Relaxed structures: SiSn

One point defect at a time was put into SiSn: Si vacancy (site 1 of 3); Sn vacancy (site 3 of 3). The perfect cell has 30 atoms. Its lattice was held, and the atoms relaxed.

SiSn (C2), relaxed in r2SCAN:
{"group": "C2", "cell": {"a": 13.214, "b": 5.988, "c": 9.42, "beta": 134.3}, "sites": [["Si", "2b", 0, 0.6882, 0.5], ["Si", "4c", 0.1239, 0.1484, 0.3322], ["Si", "4c", 0.1919, 0.8834, 0.5759], ["Sn", "2a", 0, 0.9412, 0], ["Sn", "4c", 0.0785, 0.4004, 0.769], ["Sn", "4c", 0.2042, 0.6281, 0.1195]]}

A neutral Sn vacancy (site 3 of 3) in SiSn (C2), 30-atom cell, relaxed in r2SCAN:
29
Lattice="-6.7278 0 6.5934 6.7554 0 6.6209 0.0138 8.9823 6.6072" pbc="T T T"
Sn 1.448 0.45 4.152
Sn -0.803 5.205 4.673
Si -2.819 0.694 5.322
Si 2.263 2.08 6.049
Sn 0.014 3.332 6.607
Si -2.235 2.08 7.166
Si 2.825 6.71 7.811
Si 2.846 0.694 7.892
Si -3.866 3.701 7.909
Sn 0.83 5.205 8.541
Sn -5.943 2.217 8.596
Sn 5.199 3.758 9.006
Sn -1.421 0.45 9.063
Sn -1.487 6.6 9.322
Si 3.391 1.949 9.918
Si -3.35 4.855 9.904
Si 3.391 7.855 9.918
Sn -5.213 6.6 10.485
Sn 1.584 3.758 10.829
Sn -0.758 2.217 11.212
Si -2.834 3.701 11.899
Sn -0.845 7.837 11.872
Si 3.958 6.71 12.024
Si -4.544 8.147 12.554
Si 2.218 5.344 12.906
Sn 0.028 0.433 13.214
Si -2.163 5.344 13.522
Si 4.599 8.147 13.875
Sn 0.9 7.837 14.557

A neutral Sn vacancy (site 3 of 3) in SiSn (C2), 30-atom cell, relaxed in PBEsol:
29
Lattice="-6.6998 0 6.5659 6.7284 0 6.5946 0.0143 8.9529 6.5803" pbc="T T T"
Sn 1.433 0.433 4.14
Sn -0.811 5.185 4.663
Si -2.797 0.691 5.291
Si 2.264 2.068 6.022
Sn 0.014 3.301 6.58
Si -2.235 2.068 7.138
Si 2.831 6.691 7.771
Si 2.825 0.691 7.87
Si -3.857 3.697 7.867
Sn 0.84 5.185 8.498
Sn -5.919 2.217 8.573
Sn -1.404 0.433 9.02
Sn 5.164 3.76 8.953
Sn -1.478 6.58 9.288
Si 3.379 1.946 9.878
Si -3.336 4.833 9.863
Si 3.379 7.82 9.878
Sn -5.193 6.58 10.439
Sn 1.593 3.76 10.802
Sn -0.752 2.217 11.153
Si -2.814 3.697 11.859
Sn -0.845 7.778 11.859
Si 3.926 6.691 11.984
Si -4.519 8.125 12.498
Si 2.164 5.361 12.878
Sn 0.029 0.437 13.161
Si -2.107 5.361 13.443
Si 4.577 8.125 13.823
Sn 0.902 7.778 14.462
